PbAl2TiO6 (R32)

PbAl2TiO6 was derived from SrAl2TiO6 (R32; itself made from LaAlO3 by substitution) by replacing Sr by Pb.

VASP relaxed the cell in PBE, with PBE PAW potentials (O, Al, Ti_sv, Pb_d), a 520 eV cutoff, Gaussian smearing of 0.02 eV. That geometry also served for PBEsol+U (Quantum ESPRESSO; U = 3 eV on Ti 3d with ortho-atomic projectors). A copy was also relaxed with the machine-learned potential SevenNet-l3i5.

Computing times, on virtual CPUs of a shared server
Method | k-points | One run
PBE (VASP) | 6×6×6 | not given
PBEsol+U (Quantum ESPRESSO) | 6×6×6 | 3.4 min on 2 CPUs
r2SCAN (GPAW) | 6×6×6 | not given
SevenNet-l3i5 | n/a | 1.3 s on 1 CPU
One run is the wall time to compute the 10-atom cell from scratch, at fixed geometry with those k-points, plus any analysis of its bands, orbitals and charges, which differs between methods.

A machine-learned potential finds that this structure, once disturbed, distorts and gains at least 126 meV per atom. Spin-orbit coupling is left out of the properties listed below, though the crystal holds Pb. In PBE, the valence edge lies off the points of symmetry and was only roughly located, which at times puts the hole mass 10% or more off.

Property | Method and value
Band gap (eV) | PBE gives 0.88, PBEsol+U gives 0.97
Formation energy (eV/atom) | PBE gives −2.351, SevenNet-l3i5 gives −2.350
Volume per atom (Å³) | PBE gives 10.65, SevenNet-l3i5 gives 10.49
Harmonic-mean electron mass (m_e) | PBE gives 1.635
Harmonic-mean hole mass (m_e) | PBE gives 1.79

In PBE the gap is indirect; the valence edge is mainly O p and Pb s; the conduction edge is mainly Ti d.

At 0 K, SevenNet-l3i5 finds it unstable, with imaginary vibration at the zone centre (down to 297i cm⁻¹).

data_PbAl2TiO6
_symmetry_space_group_name_H-M 'R32'
_symmetry_Int_Tables_number 155
_cell_length_a 5.276
_cell_length_b 5.276
_cell_length_c 13.249
_cell_angle_alpha 90
_cell_angle_beta 90
_cell_angle_gamma 120
loop_
_atom_site_label
_atom_site_fract_x
_atom_site_fract_y
_atom_site_fract_z
O1 0 0.3622 0
O2 0 0.5503 0.5
Al1 0 0 0.2432
Ti1 0 0 0
Pb1 0 0 0.5